Tetragonal Cu2Mn2AsP from first principles

Cu2Mn2AsP was built from Cu2Mn2AsSb (P4mm; itself made from CuMnAs by substitution) by replacing Sb by P.

How was it computed?
PBEsol: plane-wave DFT (VASP), gave the structure
SevenNet-l3i5: machine-learned potential, relaxed for itself
r2SCAN: meta-GGA DFT (VASP), at the PBEsol geometry

Computing times, on virtual CPUs of a shared server
Method | k-points | One run
PBEsol (VASP) | 11×11×6 | 3.8 min on 2 CPUs
r2SCAN (VASP) | 11×11×6 | 8.7 min on 4 CPUs
SevenNet-l3i5 | n/a | under 1 s on 1 CPU
One run is the wall time to compute the 6-atom cell from scratch, at fixed geometry with those k-points, plus any analysis of its bands, orbitals and charges, which differs between methods.

The density of states is a broadened average over interpolated bands, and can be 20% or more from the value at the Fermi level itself. The formation energy's elemental references include antiferromagnetic fcc Mn and orthorhombic P. Bulk Cu2Mn2AsP was computed with parallel spins. At its relaxed geometry under PBEsol, the lower of two antiparallel starts ends about 135 meV per magnetic atom lower, so the moment, gap and stability given are not the ground state's.

Where are the atoms?
The crystal is tetragonal (P4mm). Its primitive cell in POSCAR format:
Cu2Mn2AsP
1.0
0 3.4247 0
0 0 3.4247
6.3 0 0
Mn Cu As P
2 2 1 1
Direct
0 0 0.8746
0.5 0.5 0.1482
0 0.5 0.488
0.5 0 0.488
0.5 0.5 0.7796
0 0 0.2218

What is known of its stability?
At 0 K, SevenNet-l3i5 finds no imaginary vibration in a supercell of 48 atoms.

What does the calculation predict?
Formation energy (eV/atom): PBEsol gives −0.117, SevenNet-l3i5 gives −0.124
Spin moment per atom (μB): PBEsol gives 0.71, r2SCAN gives 1.04
Volume per atom (Å³): PBEsol gives 12.32, SevenNet-l3i5 gives 13.02
Bulk modulus (GPa): SevenNet-l3i5 gives 85
Density of states at E_F (states/eV per atom): PBEsol gives 0.70, r2SCAN gives 0.49

It has no band gap in PBEsol, and the states at the Fermi level are mainly Mn d.

What has been measured?
A sample of this composition has been made, with a cell that fits Pnma (Mündelein and Schuster, 1992).